Crystal record: Ti5TaC4 (P3m1)

The starting structure is that of Ti3C2 (P6_3/mmc), with 1/6 of the Ti replaced by Ta in one ordered arrangement.

The geometry is from PBE (VASP, 520 eV cutoff) under symmetry constraints. Values from the machine-learned potential PET-OMat-S and r2SCAN+rVV10 (VASP) follow a separate relaxation.

Computing times, on virtual CPUs of a shared server
Method | k-points | One run
PBE (VASP) | 12×12×2 | 3.4 min on 8 CPUs
r2SCAN+rVV10 (VASP) | 12×12×2 | 9.8 min on 16 CPUs
PET-OMat-S | n/a | under 1 s on 1 CPU
One run is the wall time to compute the 10-atom cell from scratch, at fixed geometry with those k-points, plus any analysis of its bands, orbitals and charges, which differs between methods.

A machine-learned potential finds that this structure, once disturbed, distorts and gains at least 66 meV per atom. The density of states is a broadened average over interpolated bands, and can be 20% or more from the value at the Fermi level itself. The formation energy's elemental references include diamond-cubic C. The spins were started parallel, and another order may lie lower.

The crystal is trigonal (P3m1). Its primitive cell in extended XYZ format, in Å:
10
Lattice="3.0869 0 0 -1.5434 2.6733 0 0 0 15.204" pbc="T T T"
C 1.543 0.891 13.948
C 0 1.782 6.298
C 1.543 0.891 8.891
C 0 1.782 1.331
Ti 1.543 0.891 5.24
Ti 1.543 0.891 2.378
Ti 0 1.782 9.951
Ti 0 0 0.016
Ti 0 0 7.592
Ta 0 1.782 12.772

At 0 K, PET-OMat-S finds it unstable, with imaginary vibration at the zone centre (down to 51i cm⁻¹).

Method | Formation energy (eV/atom) | Spin moment per atom (μB) | Volume per atom (Å³) | Density of states at E_F (states/eV per atom)
PBE | −0.682 | 0.07 | 12.55 | 0.52
PET-OMat-S | −0.689 | n/a | 12.54 | n/a
r2SCAN+rVV10 | n/a | 0.10 | 12.39 | 0.33

It has no band gap in PBE, and the states at the Fermi level are mainly Ti d.